Relaxed structures: HgWO4

In HgWO4, one O atom in 16 (4-fold site) was replaced by N, F or S. All runs used one cell of 24 atoms, in which the atoms and the lattice relaxed.

N substituting for O (4-fold site) in HgWO4 (C2/c), 1 in 16, spin-polarized, relaxed in r2SCAN:
24
Lattice="0.0163 -6.0931 0.0073 5.6871 3.0313 0.0473 1.713 3.0312 9.5735" pbc="T T T"
O 4.417 -0.838 0.148
N 1.073 0.588 0.107
W 5.176 -1.906 1.292
O 3.638 -2.544 2.284
Hg 1.836 -1.565 2.438
O 6.029 -0.838 2.372
O 3.359 0.755 2.592
O 5.731 2.469 2.566
W 4.202 1.869 3.628
O 2.684 -3.642 4.664
O 5.093 0.829 4.704
Hg 0.868 1.486 4.811
O 2.323 -0.88 4.926
O 4.729 3.593 4.939
W 3.223 -1.923 5.998
O 4.08 -0.818 7.027
O 1.695 -2.474 7.08
Hg 5.562 1.518 7.203
O 3.729 2.45 7.274
O 6.978 3.869 7.372
W 2.213 1.908 8.369
O 6.382 -0.578 9.493
O 3.097 0.87 9.456
Hg 4.58 -1.532 9.603

N substituting for O (4-fold site) in HgWO4 (C2/c), 1 in 16, spin-polarized, relaxed in PBEsol:
24
Lattice="0.0222 -6.0718 0.0072 5.6553 3.0151 0.0208 1.657 3.0189 9.5315" pbc="T T T"
Hg 2.841 -4.565 0.017
O 4.379 -0.845 0.109
N 1.052 0.575 0.1
W 5.16 -1.913 1.256
O 3.616 -2.548 2.257
O 6.008 -0.831 2.337
Hg 1.829 -1.555 2.416
O 5.694 2.456 2.53
O 3.319 0.738 2.566
W 4.165 1.865 3.595
O 2.654 -3.63 4.64
O 5.063 0.827 4.679
Hg 0.842 1.483 4.789
O 2.27 -0.876 4.891
O 4.679 3.582 4.893
W 3.182 -1.921 5.963
O 4.045 -0.807 6.988
O 1.656 -2.462 7.059
Hg 5.499 1.513 7.154
O 3.672 2.444 7.231
O 6.886 3.847 7.305
W 2.158 1.906 8.333
O 6.292 -0.599 9.435
O 3.053 0.861 9.416

F substituting for O (4-fold site) in HgWO4 (C2/c), 1 in 16, relaxed in r2SCAN:
24
Lattice="-0.3702 -6.182 0.0025 6.2033 3.3911 -0.0178 1.8538 3.1532 9.1649" pbc="T T T"
O 4.443 -0.539 -0.009
F 1.15 0.582 0.247
W 5.188 -1.647 1.119
O 6.201 -0.597 2.065
O 3.604 1.427 2.065
O 3.686 -2.033 2.184
Hg 1.759 -1.332 2.392
O 6.073 2.845 2.444
W 4.477 2.259 3.399
O 2.562 -3.391 4.361
O 5.131 0.969 4.355
Hg 0.546 -4.614 4.519
O 2.503 -0.681 4.806
O 5.113 3.727 4.801
W 3.21 -1.927 5.789
O 1.584 -2.497 6.744
Hg 5.871 1.673 6.783
O 1.486 0.817 7.034
O 3.955 2.431 6.966
O 4.093 -1.027 7.073
W 2.371 1.951 7.983
O 6.766 -0.092 8.973
Hg 4.691 -1.219 9.139
O 3.234 0.963 9.158

F substituting for O (4-fold site) in HgWO4 (C2/c), 1 in 16, relaxed in PBEsol:
24
Lattice="-0.4752 -6.5189 0.044 6.454 3.6664 -0.1161 1.8446 3.2955 8.763" pbc="T T T"
O 4.83 -0.51 0.104
F 1.181 0.488 0.319
W 5.346 -1.832 1.114
O 3.746 1.63 1.846
O 3.773 -2.206 2.003
Hg 1.716 -1.6 2.254
O 6.383 -0.948 2.315
O 6.231 2.915 2.274
W 4.622 2.454 3.215
O 2.552 -3.477 4.143
O 5.201 1.105 4.149
Hg 0.976 1.531 4.328
O 2.514 -0.717 4.545
O 5.237 3.917 4.548
W 3.187 -2.021 5.502
O 1.461 1.26 6.336
O 1.566 -2.479 6.475
Hg 6.009 1.955 6.473
O 4.003 2.731 6.698
O 4.094 -1.101 6.787
W 2.357 2.244 7.528
O 6.863 0.053 8.472
O 3.052 1.043 8.598
Hg 4.679 -1.305 8.705

S substituting for O (4-fold site) in HgWO4 (C2/c), 1 in 16, relaxed in r2SCAN:
24
Lattice="-0.1642 -6.2081 -0.1186 5.8941 3.2516 0.0879 1.7953 3.313 9.7541" pbc="T T T"
O 4.477 -0.737 0.111
S 1.494 0.406 0.404
W 5.146 -1.772 1.33
O 3.577 -2.423 2.222
O 5.944 -0.674 2.413
Hg 1.792 -1.42 2.499
O 3.495 0.981 2.737
O 5.802 2.694 2.733
W 4.284 2.103 3.785
O 2.551 -3.486 4.613
Hg 6.583 -1.277 4.843
O 4.709 -2.32 4.941
O 2.3 -0.677 4.933
O 5.162 1.059 4.881
W 3.192 -1.76 5.984
O 1.659 -2.302 7.077
O 4.042 -0.702 7.056
Hg 5.714 1.836 7.283
O 3.823 2.633 7.318
O 7.136 4.411 7.386
W 2.279 2.097 8.361
O 3.057 0.906 9.343
O 6.645 -0.114 9.518
Hg 4.851 -1.068 9.681

S substituting for O (4-fold site) in HgWO4 (C2/c), 1 in 16, relaxed in PBEsol:
24
Lattice="-0.1697 -6.2604 -0.167 5.8993 3.2847 0.0879 1.7572 3.4211 9.6738" pbc="T T T"
O 4.482 -0.829 -0.011
S 1.492 0.323 0.425
W 5.094 -1.863 1.265
O 3.518 -2.45 2.12
O 5.859 -0.748 2.363
Hg 2.041 -0.941 2.594
O 3.451 1.056 2.73
O 5.753 2.706 2.682
W 4.279 2.2 3.759
O 2.529 -3.427 4.54
Hg 6.522 -1.123 4.729
O 4.686 -2.288 4.831
O 2.285 -0.638 4.859
O 5.138 1.144 4.877
W 3.176 -1.766 5.903
O 1.638 -2.273 7.002
O 4.044 -0.718 6.98
Hg 5.702 1.927 7.232
O 7.117 4.514 7.244
O 3.796 2.714 7.254
W 2.228 2.153 8.265
O 3.039 0.938 9.197
Hg 4.772 -1.039 9.548
O 6.758 6.151 9.549
